Relaxed structures: Y2SnC

One point defect at a time was put into Y2SnC: C vacancy; Sn vacancy; H interstitial. The perfect cell has 28 atoms. Its lattice was held, and the atoms relaxed.

A neutral C vacancy in Y2SnC (R-3m), 28-atom cell, relaxed in r2SCAN:
{"group": "R-3", "cell": {"a": 9.618, "c": 23.568}, "sites": [["C", "18f", 0.0504, 0.2421, 0.1663], ["Sn", "3a", 0, 0, 0], ["Sn", "18f", 0.0474, 0.2294, 0.6665], ["Y", "6c", 0, 0, 0.2223], ["Y", "18f", 0.0456, 0.2389, 0.8918], ["Y", "18f", 0.0505, 0.2508, 0.441]]}

A neutral C vacancy in Y2SnC (R-3m), 28-atom cell, relaxed in PBEsol:
{"group": "R-3", "cell": {"a": 9.479, "c": 23.503}, "sites": [["C", "18f", 0.0506, 0.2423, 0.1664], ["Sn", "3a", 0, 0, 0], ["Sn", "18f", 0.0472, 0.2327, 0.6665], ["Y", "6c", 0, 0, 0.2227], ["Y", "18f", 0.0465, 0.2387, 0.8913], ["Y", "18f", 0.05, 0.249, 0.4415]]}

A neutral Sn vacancy in Y2SnC (R-3m), 28-atom cell, relaxed in r2SCAN (doubtful: the result may have an error that comes from the set-up or the analysis):
{"group": "R-3", "cell": {"a": 9.618, "c": 23.568}, "sites": [["C", "3b", 0, 0, 0.5], ["C", "18f", 0.0469, 0.2371, 0.1684], ["Sn", "18f", 0.0611, 0.4637, 0.3332], ["Y", "6c", 0, 0, 0.2284], ["Y", "18f", 0.0465, 0.2387, 0.8873], ["Y", "18f", 0.0474, 0.2364, 0.4414]]}

A neutral Sn vacancy in Y2SnC (R-3m), 28-atom cell, relaxed in PBEsol (doubtful: the result may have an error that comes from the set-up or the analysis):
{"group": "R-3", "cell": {"a": 9.479, "c": 23.503}, "sites": [["C", "3b", 0, 0, 0.5], ["C", "18f", 0.0454, 0.2366, 0.1653], ["Sn", "18f", 0.0461, 0.2284, 0.6672], ["Y", "6c", 0, 0, 0.2215], ["Y", "18f", 0.0476, 0.2382, 0.443], ["Y", "18f", 0.048, 0.2439, 0.8904]]}

A neutral H interstitial in Y2SnC (R-3m), 28-atom cell, relaxed in r2SCAN:
{"group": "R3", "cell": {"a": 9.618, "c": 23.568}, "sites": [["C", "3a", 0, 0, 0.2094], ["C", "9b", 0.0483, 0.2386, 0.8739], ["C", "9b", 0.142, 0.7137, 0.2083], ["H", "3a", 0, 0, 0.2574], ["Sn", "3a", 0, 0, 0.7073], ["Sn", "9b", 0.0421, 0.2301, 0.3744], ["Sn", "9b", 0.153, 0.7151, 0.7084], ["Y", "3a", 0, 0, 0.485], ["Y", "3a", 0, 0, 0.9297], ["Y", "9b", 0.0458, 0.2383, 0.599], ["Y", "9b", 0.0489, 0.2418, 0.1516], ["Y", "9b", 0.1323, 0.7167, 0.9324], ["Y", "9b", 0.1425, 0.715, 0.4826]]}

A neutral H interstitial in Y2SnC (R-3m), 28-atom cell, relaxed in PBEsol:
{"group": "R3", "cell": {"a": 9.479, "c": 23.503}, "sites": [["C", "3a", 0, 0, 0.9291], ["C", "9b", 0.0484, 0.2385, 0.5932], ["C", "9b", 0.1422, 0.7136, 0.9272], ["H", "3a", 0, 0, 0.9782], ["Sn", "3a", 0, 0, 0.4264], ["Sn", "9b", 0.0432, 0.233, 0.0934], ["Sn", "9b", 0.1506, 0.7164, 0.4276], ["Y", "3a", 0, 0, 0.2038], ["Y", "3a", 0, 0, 0.6492], ["Y", "9b", 0.0457, 0.2381, 0.3175], ["Y", "9b", 0.0487, 0.2406, 0.871], ["Y", "9b", 0.1325, 0.7165, 0.6515], ["Y", "9b", 0.1429, 0.7151, 0.2023]]}
